Relaxed structures: Ti2CoPd

In Ti2CoPd, one Ti atom in 16 was replaced by Nb, Hf or Ta. All runs used one cell of 32 atoms, in which the atoms and the lattice relaxed.

Ti2CoPd (P4/mmm), spin-polarized, relaxed in r2SCAN:
{"group": "P4/mmm", "cell": {"a": 2.905, "c": 6.844}, "sites": [["Co", "1c", 0.5, 0.5, 0], ["Pd", "1d", 0.5, 0.5, 0.5], ["Ti", "2g", 0, 0, 0.2268]]}

Ti2CoPd (P4/mmm), spin-polarized, relaxed in r2SCAN+rVV10:
{"group": "P4/mmm", "cell": {"a": 2.885, "c": 6.856}, "sites": [["Co", "1c", 0.5, 0.5, 0], ["Pd", "1d", 0.5, 0.5, 0.5], ["Ti", "2g", 0, 0, 0.2267]]}

Nb substituting for Ti in Ti2CoPd (P4/mmm), 1 in 16, spin-polarized, relaxed in r2SCAN:
{"group": "I4mm", "cell": {"a": 8.189, "c": 13.788}, "sites": [["Co", "8d", 0, 0.2503, 0.4992], ["Co", "8d", 0, 0.2547, 0.9965], ["Nb", "2a", 0, 0, 0.1151], ["Pd", "8d", 0, 0.25, 0.7413], ["Pd", "8d", 0, 0.2518, 0.2632], ["Ti", "2a", 0, 0, 0.3899], ["Ti", "2a", 0, 0, 0.6106], ["Ti", "2a", 0, 0, 0.8811], ["Ti", "4b", 0, 0.5, 0.1119], ["Ti", "4b", 0, 0.5, 0.3877], ["Ti", "8c", 0.2385, 0.2385, 0.1146], ["Ti", "8c", 0.2414, 0.2414, 0.8863]]}

Nb substituting for Ti in Ti2CoPd (P4/mmm), 1 in 16, spin-polarized, relaxed in PBEsol:
{"group": "I4mm", "cell": {"a": 7.907, "c": 14.187}, "sites": [["Co", "8d", 0, 0.2497, 0.5], ["Co", "8d", 0, 0.253, 0.9961], ["Nb", "2a", 0, 0, 0.1144], ["Pd", "8d", 0, 0.2499, 0.7482], ["Pd", "8d", 0, 0.2517, 0.255], ["Ti", "2a", 0, 0, 0.3898], ["Ti", "2a", 0, 0, 0.612], ["Ti", "2a", 0, 0, 0.8843], ["Ti", "4b", 0, 0.5, 0.112], ["Ti", "4b", 0, 0.5, 0.3877], ["Ti", "8c", 0.2446, 0.2446, 0.1134], ["Ti", "8c", 0.2481, 0.2481, 0.8874]]}

Hf substituting for Ti in Ti2CoPd (P4/mmm), 1 in 16, spin-polarized, relaxed in r2SCAN (doubtful):
{"group": "I4mm", "cell": {"a": 8.211, "c": 13.813}, "sites": [["Co", "8d", 0, 0.2501, 0.4948], ["Co", "8d", 0, 0.253, 0.9949], ["Hf", "2a", 0, 0, 0.1167], ["Pd", "8d", 0, 0.2495, 0.7578], ["Pd", "8d", 0, 0.2542, 0.2522], ["Ti", "2a", 0, 0, 0.3849], ["Ti", "2a", 0, 0, 0.6145], ["Ti", "2a", 0, 0, 0.888], ["Ti", "4b", 0, 0.5, 0.1128], ["Ti", "4b", 0, 0.5, 0.3875], ["Ti", "8c", 0.2416, 0.2416, 0.6125], ["Ti", "8c", 0.2475, 0.2475, 0.3867]]}

Hf substituting for Ti in Ti2CoPd (P4/mmm), 1 in 16, spin-polarized, relaxed in PBEsol:
{"group": "I4mm", "cell": {"a": 7.952, "c": 14.128}, "sites": [["Co", "8d", 0, 0.2497, 0.4974], ["Co", "8d", 0, 0.2541, 0.9968], ["Hf", "2a", 0, 0, 0.1156], ["Pd", "8d", 0, 0.2498, 0.7528], ["Pd", "8d", 0, 0.2531, 0.2521], ["Ti", "2a", 0, 0, 0.387], ["Ti", "2a", 0, 0, 0.6143], ["Ti", "2a", 0, 0, 0.8875], ["Ti", "4b", 0, 0.5, 0.1127], ["Ti", "4b", 0, 0.5, 0.388], ["Ti", "8c", 0.2427, 0.2427, 0.612], ["Ti", "8c", 0.2498, 0.2498, 0.3875]]}

Ta substituting for Ti in Ti2CoPd (P4/mmm), 1 in 16, spin-polarized, relaxed in r2SCAN (doubtful):
{"group": "I4mm", "cell": {"a": 8.151, "c": 13.901}, "sites": [["Co", "8d", 0, 0.2499, 0.4975], ["Co", "8d", 0, 0.251, 0.9956], ["Pd", "8d", 0, 0.2504, 0.7497], ["Pd", "8d", 0, 0.2505, 0.257], ["Ta", "2a", 0, 0, 0.1136], ["Ti", "2a", 0, 0, 0.389], ["Ti", "2a", 0, 0, 0.6123], ["Ti", "2a", 0, 0, 0.8837], ["Ti", "4b", 0, 0.5, 0.1127], ["Ti", "4b", 0, 0.5, 0.3873], ["Ti", "8c", 0.2463, 0.2463, 0.1136], ["Ti", "8c", 0.2475, 0.2475, 0.8869]]}

Ta substituting for Ti in Ti2CoPd (P4/mmm), 1 in 16, spin-polarized, relaxed in PBEsol:
{"group": "I4mm", "cell": {"a": 7.901, "c": 14.207}, "sites": [["Co", "8d", 0, 0.2503, 0.4996], ["Co", "8d", 0, 0.2512, 0.9974], ["Pd", "8d", 0, 0.2501, 0.7496], ["Pd", "8d", 0, 0.2511, 0.2528], ["Ta", "2a", 0, 0, 0.1142], ["Ti", "2a", 0, 0, 0.389], ["Ti", "2a", 0, 0, 0.6126], ["Ti", "2a", 0, 0, 0.8855], ["Ti", "4b", 0, 0.5, 0.1122], ["Ti", "4b", 0, 0.5, 0.3876], ["Ti", "8c", 0.2486, 0.2486, 0.1132], ["Ti", "8c", 0.2494, 0.2494, 0.8872]]}

Ta substituting for Ti in Ti2CoPd (P4/mmm), 1 in 16, spin-polarized, relaxed in r2SCAN+rVV10 (doubtful):
{"group": "I4mm", "cell": {"a": 8.117, "c": 13.869}, "sites": [["Co", "8d", 0, 0.25, 0.4977], ["Co", "8d", 0, 0.251, 0.9957], ["Pd", "8d", 0, 0.2503, 0.7496], ["Pd", "8d", 0, 0.2506, 0.2568], ["Ta", "2a", 0, 0, 0.1137], ["Ti", "2a", 0, 0, 0.389], ["Ti", "2a", 0, 0, 0.6124], ["Ti", "2a", 0, 0, 0.8837], ["Ti", "4b", 0, 0.5, 0.1128], ["Ti", "4b", 0, 0.5, 0.3873], ["Ti", "8c", 0.2464, 0.2464, 0.1137], ["Ti", "8c", 0.2476, 0.2476, 0.8868]]}
